Relaxed structures: YMnBi2

Biaxial strain was applied to YMnBi2 in the (100) plane. Positive strain is tensile. Indices refer to the conventional cell of the ordered crystal (I4/mmm). The atoms and the rest of the lattice relaxed, so that the only stress is the imposed one.

YMnBi2 (I4/mmm), +1.5% biaxial strain in the (100) plane, spin-polarized, relaxed in PBE (Quantum ESPRESSO):
{"group": "Immm", "cell": {"a": 4.38, "b": 4.505, "c": 21.508}, "sites": [["Bi", "2b", 0, 0.5, 0.5], ["Bi", "2d", 0, 0.5, 0], ["Bi", "4i", 0, 0, 0.3366], ["Mn", "4j", 0, 0.5, 0.2511], ["Y", "4i", 0, 0, 0.1222]]}

YMnBi2 (I4/mmm), +3% biaxial strain in the (100) plane, spin-polarized, relaxed in PBE (Quantum ESPRESSO):
{"group": "Immm", "cell": {"a": 4.325, "b": 4.572, "c": 21.825}, "sites": [["Bi", "2b", 0, 0.5, 0.5], ["Bi", "2d", 0, 0.5, 0], ["Bi", "4i", 0, 0, 0.3364], ["Mn", "4j", 0, 0.5, 0.2521], ["Y", "4i", 0, 0, 0.1217]]}

YMnBi2 (I4/mmm), +4.5% biaxial strain in the (100) plane, spin-polarized, relaxed in PBE (Quantum ESPRESSO):
{"group": "Immm", "cell": {"a": 4.27, "b": 4.638, "c": 22.143}, "sites": [["Bi", "2a", 0, 0, 0], ["Bi", "2c", 0, 0, 0.5], ["Bi", "4j", 0, 0.5, 0.1639], ["Mn", "4i", 0, 0, 0.2469], ["Y", "4j", 0, 0.5, 0.3789]]}

YMnBi2 (I4/mmm), +4.5% biaxial strain in the (100) plane, other dimensions held, spin-polarized, relaxed in PBE (Quantum ESPRESSO):
{"group": "Immm", "cell": {"a": 4.439, "b": 4.638, "c": 22.143}, "sites": [["Bi", "2a", 0, 0, 0], ["Bi", "2c", 0, 0, 0.5], ["Bi", "4j", 0, 0.5, 0.1642], ["Mn", "4i", 0, 0, 0.2484], ["Y", "4j", 0, 0.5, 0.3792]]}
